Relaxed structures: Cs2AgAuCl2Br4

In Cs2AgAuCl2Br4, one Cl atom in 8 was replaced by S, Se or I. All runs used one cell of 40 atoms, in which the atoms and the lattice relaxed.

Cs2AgAuCl2Br4 (I4/mmm), relaxed in r2SCAN:
{"group": "I4/mmm", "cell": {"a": 7.664, "c": 11.277}, "sites": [["Ag", "2a", 0, 0, 0], ["Au", "2b", 0, 0, 0.5], ["Br", "8h", 0.2287, 0.2287, 0.5], ["Cl", "4e", 0, 0, 0.2121], ["Cs", "4d", 0, 0.5, 0.25]]}

Cs2AgAuCl2Br4 (I4/mmm), relaxed in PBEsol:
{"group": "I4/mmm", "cell": {"a": 7.57, "c": 11.051}, "sites": [["Ag", "2a", 0, 0, 0], ["Au", "2b", 0, 0, 0.5], ["Br", "8h", 0.2306, 0.2306, 0.5], ["Cl", "4e", 0, 0, 0.2131], ["Cs", "4d", 0, 0.5, 0.25]]}

Cs2AgAuCl2Br4 (I4/mmm), relaxed in r2SCAN+D4:
{"group": "I4/mmm", "cell": {"a": 7.618, "c": 11.17}, "sites": [["Ag", "2a", 0, 0, 0], ["Au", "2b", 0, 0, 0.5], ["Br", "8h", 0.23, 0.23, 0.5], ["Cl", "4e", 0, 0, 0.2142], ["Cs", "4d", 0, 0.5, 0.25]]}

S substituting for Cl in Cs2AgAuCl2Br4 (I4/mmm), 1 in 8, spin-polarized, relaxed in r2SCAN:
{"group": "I4mm", "cell": {"a": 10.839, "c": 22.529}, "sites": [["Ag", "2a", 0, 0, 0.0049], ["Ag", "2a", 0, 0, 0.5011], ["Ag", "4b", 0, 0.5, 0.2491], ["Au", "2a", 0, 0, 0.25], ["Au", "2a", 0, 0, 0.7527], ["Au", "4b", 0, 0.5, 0.4988], ["Br", "8d", 0, 0.2287, 0.7528], ["Br", "8d", 0, 0.2289, 0.2498], ["Br", "8d", 0, 0.2686, 0.9935], ["Br", "8d", 0, 0.271, 0.5007], ["Cl", "2a", 0, 0, 0.1108], ["Cl", "2a", 0, 0, 0.3942], ["Cl", "2a", 0, 0, 0.6079], ["Cl", "4b", 0, 0.5, 0.143], ["Cl", "4b", 0, 0.5, 0.3552], ["Cs", "8c", 0.2432, 0.2432, 0.3749], ["Cs", "8c", 0.2494, 0.2494, 0.6242], ["S", "2a", 0, 0, 0.9026]]}

S substituting for Cl in Cs2AgAuCl2Br4 (I4/mmm), 1 in 8, spin-polarized, relaxed in PBEsol:
{"group": "I4mm", "cell": {"a": 10.678, "c": 22.069}, "sites": [["Ag", "2a", 0, 0, 0.0058], ["Ag", "2a", 0, 0, 0.5019], ["Ag", "4b", 0, 0.5, 0.2488], ["Au", "2a", 0, 0, 0.2503], ["Au", "2a", 0, 0, 0.7552], ["Au", "4b", 0, 0.5, 0.4989], ["Br", "8d", 0, 0.2312, 0.7544], ["Br", "8d", 0, 0.2314, 0.2499], ["Br", "8d", 0, 0.2648, 0.9899], ["Br", "8d", 0, 0.2689, 0.5012], ["Cl", "2a", 0, 0, 0.1126], ["Cl", "2a", 0, 0, 0.3942], ["Cl", "2a", 0, 0, 0.6094], ["Cl", "4b", 0, 0.5, 0.1419], ["Cl", "4b", 0, 0.5, 0.3555], ["Cs", "8c", 0.2436, 0.2436, 0.3746], ["Cs", "8c", 0.2489, 0.2489, 0.6245], ["S", "2a", 0, 0, 0.9024]]}

S substituting for Cl in Cs2AgAuCl2Br4 (I4/mmm), 1 in 8, spin-polarized, relaxed in r2SCAN+D4:
{"group": "I4mm", "cell": {"a": 10.778, "c": 22.293}, "sites": [["Ag", "2a", 0, 0, 0.0039], ["Ag", "2a", 0, 0, 0.5014], ["Ag", "4b", 0, 0.5, 0.2492], ["Au", "2a", 0, 0, 0.25], ["Au", "2a", 0, 0, 0.753], ["Au", "4b", 0, 0.5, 0.499], ["Br", "8d", 0, 0.23, 0.7529], ["Br", "8d", 0, 0.2301, 0.2497], ["Br", "8d", 0, 0.2675, 0.9937], ["Br", "8d", 0, 0.2697, 0.5008], ["Cl", "2a", 0, 0, 0.111], ["Cl", "2a", 0, 0, 0.3933], ["Cl", "2a", 0, 0, 0.6093], ["Cl", "4b", 0, 0.5, 0.1419], ["Cl", "4b", 0, 0.5, 0.3564], ["Cs", "8c", 0.2436, 0.2436, 0.3749], ["Cs", "8c", 0.2495, 0.2495, 0.6242], ["S", "2a", 0, 0, 0.9005]]}

Se substituting for Cl in Cs2AgAuCl2Br4 (I4/mmm), 1 in 8, spin-polarized, relaxed in r2SCAN:
{"group": "I4mm", "cell": {"a": 10.858, "c": 22.656}, "sites": [["Ag", "2a", 0, 0, 0.0119], ["Ag", "2a", 0, 0, 0.5015], ["Ag", "4b", 0, 0.5, 0.2484], ["Au", "2a", 0, 0, 0.2512], ["Au", "2a", 0, 0, 0.7515], ["Au", "4b", 0, 0.5, 0.4972], ["Br", "8d", 0, 0.2284, 0.7525], ["Br", "8d", 0, 0.2288, 0.2508], ["Br", "8d", 0, 0.2692, 0.9913], ["Br", "8d", 0, 0.2713, 0.5002], ["Cl", "2a", 0, 0, 0.1166], ["Cl", "2a", 0, 0, 0.3949], ["Cl", "2a", 0, 0, 0.6077], ["Cl", "4b", 0, 0.5, 0.1428], ["Cl", "4b", 0, 0.5, 0.3538], ["Cs", "8c", 0.2392, 0.2392, 0.3747], ["Cs", "8c", 0.2492, 0.2492, 0.6242], ["Se", "2a", 0, 0, 0.9051]]}

Se substituting for Cl in Cs2AgAuCl2Br4 (I4/mmm), 1 in 8, spin-polarized, relaxed in PBEsol:
{"group": "I4mm", "cell": {"a": 10.688, "c": 22.202}, "sites": [["Ag", "2a", 0, 0, 0.0122], ["Ag", "2a", 0, 0, 0.5021], ["Ag", "4b", 0, 0.5, 0.248], ["Au", "2a", 0, 0, 0.2516], ["Au", "2a", 0, 0, 0.7539], ["Au", "4b", 0, 0.5, 0.4971], ["Br", "8d", 0, 0.231, 0.7543], ["Br", "8d", 0, 0.2314, 0.2511], ["Br", "8d", 0, 0.2649, 0.9879], ["Br", "8d", 0, 0.2692, 0.5007], ["Cl", "2a", 0, 0, 0.1179], ["Cl", "2a", 0, 0, 0.3948], ["Cl", "2a", 0, 0, 0.609], ["Cl", "4b", 0, 0.5, 0.1418], ["Cl", "4b", 0, 0.5, 0.3542], ["Cs", "8c", 0.2394, 0.2394, 0.3744], ["Cs", "8c", 0.2486, 0.2486, 0.6246], ["Se", "2a", 0, 0, 0.9039]]}

Se substituting for Cl in Cs2AgAuCl2Br4 (I4/mmm), 1 in 8, spin-polarized, relaxed in r2SCAN+D4:
{"group": "I4mm", "cell": {"a": 10.779, "c": 22.376}, "sites": [["Ag", "2a", 0, 0, 0.0082], ["Ag", "2a", 0, 0, 0.5019], ["Ag", "4b", 0, 0.5, 0.2488], ["Au", "2a", 0, 0, 0.2508], ["Au", "2a", 0, 0, 0.7521], ["Au", "4b", 0, 0.5, 0.4989], ["Br", "8d", 0, 0.2301, 0.7526], ["Br", "8d", 0, 0.2302, 0.2502], ["Br", "8d", 0, 0.2668, 0.9919], ["Br", "8d", 0, 0.2698, 0.5012], ["Cl", "2a", 0, 0, 0.1147], ["Cl", "2a", 0, 0, 0.3938], ["Cl", "2a", 0, 0, 0.6096], ["Cl", "4b", 0, 0.5, 0.1419], ["Cl", "4b", 0, 0.5, 0.3557], ["Cs", "8c", 0.2406, 0.2406, 0.3747], ["Cs", "8c", 0.2497, 0.2497, 0.624], ["Se", "2a", 0, 0, 0.8997]]}

I substituting for Cl in Cs2AgAuCl2Br4 (I4/mmm), 1 in 8, relaxed in r2SCAN:
{"group": "I4mm", "cell": {"a": 10.87, "c": 22.831}, "sites": [["Ag", "2a", 0, 0, 0.0082], ["Ag", "2a", 0, 0, 0.5001], ["Ag", "4b", 0, 0.5, 0.2499], ["Au", "2a", 0, 0, 0.2507], ["Au", "2a", 0, 0, 0.7451], ["Au", "4b", 0, 0.5, 0.0016], ["Br", "8d", 0, 0.2283, 0.2508], ["Br", "8d", 0, 0.2286, 0.7457], ["Br", "8d", 0, 0.2719, 0.5016], ["Br", "8d", 0, 0.272, 0.9994], ["Cl", "2a", 0, 0, 0.113], ["Cl", "2a", 0, 0, 0.3951], ["Cl", "2a", 0, 0, 0.6048], ["Cl", "4b", 0, 0.5, 0.1451], ["Cl", "4b", 0, 0.5, 0.3548], ["Cs", "8c", 0.2416, 0.2416, 0.3747], ["Cs", "8c", 0.2491, 0.2491, 0.1249], ["I", "2a", 0, 0, 0.8919]]}

I substituting for Cl in Cs2AgAuCl2Br4 (I4/mmm), 1 in 8, relaxed in PBEsol:
{"group": "I4mm", "cell": {"a": 10.729, "c": 22.35}, "sites": [["Ag", "2a", 0, 0, 0.0091], ["Ag", "2a", 0, 0, 0.5003], ["Ag", "4b", 0, 0.5, 0.2498], ["Au", "2a", 0, 0, 0.2512], ["Au", "2a", 0, 0, 0.7457], ["Au", "4b", 0, 0.5, 0.0013], ["Br", "8d", 0, 0.2304, 0.2514], ["Br", "8d", 0, 0.2307, 0.746], ["Br", "8d", 0, 0.2698, 0.9977], ["Br", "8d", 0, 0.2699, 0.5018], ["Cl", "2a", 0, 0, 0.1146], ["Cl", "2a", 0, 0, 0.3946], ["Cl", "2a", 0, 0, 0.6056], ["Cl", "4b", 0, 0.5, 0.1443], ["Cl", "4b", 0, 0.5, 0.3553], ["Cs", "8c", 0.2417, 0.2417, 0.3747], ["Cs", "8c", 0.2488, 0.2488, 0.1248], ["I", "2a", 0, 0, 0.8917]]}

I substituting for Cl in Cs2AgAuCl2Br4 (I4/mmm), 1 in 8, relaxed in r2SCAN+D4:
{"group": "I4mm", "cell": {"a": 10.803, "c": 22.619}, "sites": [["Ag", "2a", 0, 0, 0.0083], ["Ag", "2a", 0, 0, 0.5001], ["Ag", "4b", 0, 0.5, 0.25], ["Au", "2a", 0, 0, 0.2508], ["Au", "2a", 0, 0, 0.7449], ["Au", "4b", 0, 0.5, 0.0016], ["Br", "8d", 0, 0.2297, 0.2507], ["Br", "8d", 0, 0.23, 0.7456], ["Br", "8d", 0, 0.2705, 0.5017], ["Br", "8d", 0, 0.2707, 0.9993], ["Cl", "2a", 0, 0, 0.114], ["Cl", "2a", 0, 0, 0.394], ["Cl", "2a", 0, 0, 0.6059], ["Cl", "4b", 0, 0.5, 0.144], ["Cl", "4b", 0, 0.5, 0.356], ["Cs", "8c", 0.2419, 0.2419, 0.3747], ["Cs", "8c", 0.2489, 0.2489, 0.1249], ["I", "2a", 0, 0, 0.891]]}
